Relaxed structures: InVO4

In InVO4, every V atom was replaced by P, As or Nb. Each began in the structure of InVO4, and the atoms and the lattice relaxed within its symmetry.

InPO4 (Cmcm), relaxed in LDA (GPAW):
{"group": "Cmcm", "cell": {"a": 5.301, "b": 7.934, "c": 6.721}, "sites": [["In", "4a", 0, 0, 0], ["O", "8f", 0, 0.255, 0.5565], ["O", "8g", 0.2411, 0.4701, 0.75], ["P", "4c", 0, 0.3543, 0.75]]}

InNbO4 (Cmcm), relaxed in LDA (GPAW):
{"group": "Cmcm", "cell": {"a": 5.931, "b": 8.704, "c": 6.548}, "sites": [["In", "4a", 0, 0, 0], ["Nb", "4c", 0, 0.3585, 0.75], ["O", "8f", 0, 0.2393, 0.5315], ["O", "8g", 0.2372, 0.0204, 0.25]]}

InAsO4 (Cmcm), held on the lattice of InVO4, relaxed in LDA (GPAW):
{"group": "Cmcm", "cell": {"a": 5.673, "b": 8.387, "c": 6.546}, "sites": [["As", "4c", 0, 0.3508, 0.75], ["In", "4a", 0, 0, 0], ["O", "8f", 0, 0.2466, 0.5311], ["O", "8g", 0.2468, 0.4743, 0.75]]}
